Relaxed structures: InBi

Biaxial strain was applied to InBi in the (100) plane. Positive strain is tensile. The atoms and the rest of the lattice relaxed, so that the only stress is the imposed one.

InBi (P4/nmm), relaxed in MS0 (VASP):
{"group": "P4/nmm", "origin": 2, "cell": {"a": 4.862, "c": 5.062}, "sites": [["Bi", "2c", 0.25, 0.25, 0.6212], ["In", "2a", 0.25, 0.75, 0]]}

InBi (P4/nmm), -1.2% biaxial strain in the (100) plane, relaxed in r2SCAN (VASP):
{"group": "Pmmn", "origin": 2, "cell": {"a": 4.814, "b": 4.934, "c": 5.247}, "sites": [["Bi", "2b", 0.25, 0.75, 0.3605], ["In", "2a", 0.25, 0.25, 0.0048]]}

InBi (P4/nmm), -1.2% biaxial strain in the (100) plane, relaxed in PBEsol (Quantum ESPRESSO):
{"group": "Pmmn", "origin": 2, "cell": {"a": 4.828, "b": 4.947, "c": 4.847}, "sites": [["Bi", "2b", 0.25, 0.75, 0.3984], ["In", "2a", 0.25, 0.25, 0.0061]]}

InBi (P4/nmm), -1.2% biaxial strain in the (100) plane, relaxed in MS0 (VASP):
{"group": "Pmmn", "origin": 2, "cell": {"a": 4.804, "b": 4.909, "c": 5.0}, "sites": [["Bi", "2b", 0.25, 0.75, 0.3829], ["In", "2a", 0.25, 0.25, 0.0023]]}

InBi (P4/nmm), -2.4% biaxial strain in the (100) plane, relaxed in r2SCAN (VASP):
{"group": "Pmmn", "origin": 2, "cell": {"a": 4.756, "b": 4.988, "c": 5.184}, "sites": [["Bi", "2b", 0.25, 0.75, 0.3638], ["In", "2a", 0.25, 0.25, 0.0102]]}

InBi (P4/nmm), -2.4% biaxial strain in the (100) plane, relaxed in PBEsol (Quantum ESPRESSO):
{"group": "Pmmn", "origin": 2, "cell": {"a": 4.769, "b": 5.028, "c": 4.788}, "sites": [["Bi", "2b", 0.25, 0.75, 0.4019], ["In", "2a", 0.25, 0.25, 0.0132]]}

InBi (P4/nmm), -2.4% biaxial strain in the (100) plane, relaxed in MS0 (VASP):
{"group": "Pmmn", "origin": 2, "cell": {"a": 4.745, "b": 4.976, "c": 4.94}, "sites": [["Bi", "2b", 0.25, 0.75, 0.3863], ["In", "2a", 0.25, 0.25, 0.0129]]}

InBi (P4/nmm), -3.6% biaxial strain in the (100) plane, relaxed in r2SCAN (VASP):
{"group": "Pmmn", "origin": 2, "cell": {"a": 4.697, "b": 5.052, "c": 5.12}, "sites": [["Bi", "2b", 0.25, 0.75, 0.3668], ["In", "2a", 0.25, 0.25, 0.0165]]}

InBi (P4/nmm), -3.6% biaxial strain in the (100) plane, relaxed in PBEsol (Quantum ESPRESSO):
{"group": "Pmmn", "origin": 2, "cell": {"a": 4.711, "b": 5.116, "c": 4.729}, "sites": [["Bi", "2b", 0.25, 0.75, 0.4063], ["In", "2a", 0.25, 0.25, 0.021]]}

InBi (P4/nmm), -3.6% biaxial strain in the (100) plane, relaxed in MS0 (VASP):
{"group": "Pmmn", "origin": 2, "cell": {"a": 4.687, "b": 5.028, "c": 4.879}, "sites": [["Bi", "2b", 0.25, 0.75, 0.3905], ["In", "2a", 0.25, 0.25, 0.0156]]}

InBi (P4/nmm), -3.6% biaxial strain in the (100) plane, other dimensions held, relaxed in r2SCAN (VASP):
{"group": "Pmmn", "origin": 2, "cell": {"a": 4.697, "b": 4.873, "c": 5.12}, "sites": [["Bi", "2b", 0.25, 0.75, 0.372], ["In", "2a", 0.25, 0.25, 0.0078]]}

InBi (P4/nmm), -3.6% biaxial strain in the (100) plane, other dimensions held, relaxed in PBEsol (Quantum ESPRESSO):
{"group": "Pmmn", "origin": 2, "cell": {"a": 4.711, "b": 4.887, "c": 4.729}, "sites": [["Bi", "2b", 0.25, 0.75, 0.4093], ["In", "2a", 0.25, 0.25, 0.0088]]}

InBi (P4/nmm), -3.6% biaxial strain in the (100) plane, other dimensions held, relaxed in MS0 (VASP):
{"group": "Pmmn", "origin": 2, "cell": {"a": 4.687, "b": 4.862, "c": 4.879}, "sites": [["Bi", "2b", 0.25, 0.75, 0.3939], ["In", "2a", 0.25, 0.25, 0.0081]]}
